Relaxed structures: InAl3AsSb3

In InAl3AsSb3, every Sb atom was replaced by P or Bi. Each began in the structure of InAl3AsSb3, and the atoms and the lattice relaxed within its symmetry.

InAl3AsSb3 (R3m), relaxed in r2SCAN (our DFT code):
{"group": "R3m", "cell": {"a": 4.345, "c": 42.718}, "sites": [["Al", "3a", 0, 0, 0.2444], ["Al", "3a", 0, 0, 0.5036], ["Al", "3a", 0, 0, 0.7531], ["As", "3a", 0, 0, 0.5615], ["In", "3a", 0, 0, 0.9996], ["Sb", "3a", 0, 0, 0.0655], ["Sb", "3a", 0, 0, 0.3066], ["Sb", "3a", 0, 0, 0.8157]]}

InAl3AsSb3 (R3m), relaxed in PBEsol (our DFT code):
{"group": "R3m", "cell": {"a": 4.331, "c": 42.552}, "sites": [["Al", "3a", 0, 0, 0.2469], ["Al", "3a", 0, 0, 0.4963], ["Al", "3a", 0, 0, 0.7557], ["As", "3a", 0, 0, 0.4383], ["In", "3a", 0, 0, 0.0004], ["Sb", "3a", 0, 0, 0.1843], ["Sb", "3a", 0, 0, 0.6934], ["Sb", "3a", 0, 0, 0.9346]]}

InAl3AsSb3 (R3m), relaxed in rev-vdW-DF2 (CP2K):
{"group": "R3m", "cell": {"a": 4.385, "c": 43.143}, "sites": [["Al", "3a", 0, 0, 0.2467], ["Al", "3a", 0, 0, 0.4964], ["Al", "3a", 0, 0, 0.7558], ["As", "3a", 0, 0, 0.4386], ["In", "3a", 0, 0, 0.0003], ["Sb", "3a", 0, 0, 0.1843], ["Sb", "3a", 0, 0, 0.6936], ["Sb", "3a", 0, 0, 0.9342]]}

InAl3AsP3 (R3m), relaxed in r2SCAN (our DFT code):
{"group": "R3m", "cell": {"a": 3.982, "c": 39.081}, "sites": [["Al", "3a", 0, 0, 0.2492], ["Al", "3a", 0, 0, 0.4984], ["Al", "3a", 0, 0, 0.7519], ["As", "3a", 0, 0, 0.5612], ["In", "3a", 0, 0, 0.001], ["P", "3a", 0, 0, 0.0664], ["P", "3a", 0, 0, 0.3094], ["P", "3a", 0, 0, 0.8127]]}

InAl3AsP3 (R3m), relaxed in PBEsol (our DFT code):
{"group": "R3m", "cell": {"a": 3.974, "c": 38.973}, "sites": [["Al", "3a", 0, 0, 0.2493], ["Al", "3a", 0, 0, 0.4982], ["Al", "3a", 0, 0, 0.7517], ["As", "3a", 0, 0, 0.5612], ["In", "3a", 0, 0, 0.001], ["P", "3a", 0, 0, 0.0663], ["P", "3a", 0, 0, 0.3096], ["P", "3a", 0, 0, 0.8126]]}

InAl3AsBi3 (R3m), relaxed in PBEsol (our DFT code):
{"group": "R3m", "cell": {"a": 4.429, "c": 43.666}, "sites": [["Al", "3a", 0, 0, 0.2427], ["Al", "3a", 0, 0, 0.5051], ["Al", "3a", 0, 0, 0.7537], ["As", "3a", 0, 0, 0.5617], ["Bi", "3a", 0, 0, 0.0654], ["Bi", "3a", 0, 0, 0.3055], ["Bi", "3a", 0, 0, 0.8164], ["In", "3a", 0, 0, 0.9994]]}

InAl3AsBi3 (R3m), relaxed in rev-vdW-DF2 (CP2K):
{"group": "R3m", "cell": {"a": 4.488, "c": 44.343}, "sites": [["Al", "3a", 0, 0, 0.2426], ["Al", "3a", 0, 0, 0.5049], ["Al", "3a", 0, 0, 0.7539], ["As", "3a", 0, 0, 0.5613], ["Bi", "3a", 0, 0, 0.0658], ["Bi", "3a", 0, 0, 0.3053], ["Bi", "3a", 0, 0, 0.8165], ["In", "3a", 0, 0, 0.9996]]}

InAl3AsBi3 (R3m), held on the lattice of InAl3AsSb3, relaxed in r2SCAN (our DFT code):
{"group": "R3m", "cell": {"a": 4.347, "c": 42.685}, "sites": [["Al", "3a", 0, 0, 0.2426], ["Al", "3a", 0, 0, 0.505], ["Al", "3a", 0, 0, 0.7536], ["As", "3a", 0, 0, 0.5619], ["Bi", "3a", 0, 0, 0.0656], ["Bi", "3a", 0, 0, 0.3052], ["Bi", "3a", 0, 0, 0.8164], ["In", "3a", 0, 0, 0.9996]]}

InAl3AsBi3 (R3m), held on the lattice of InAl3AsSb3, relaxed in PBEsol (our DFT code):
{"group": "R3m", "cell": {"a": 4.334, "c": 42.51}, "sites": [["Al", "3a", 0, 0, 0.2463], ["Al", "3a", 0, 0, 0.4948], ["Al", "3a", 0, 0, 0.7578], ["As", "3a", 0, 0, 0.4377], ["Bi", "3a", 0, 0, 0.1835], ["Bi", "3a", 0, 0, 0.6949], ["Bi", "3a", 0, 0, 0.9345], ["In", "3a", 0, 0, 0.0005]]}
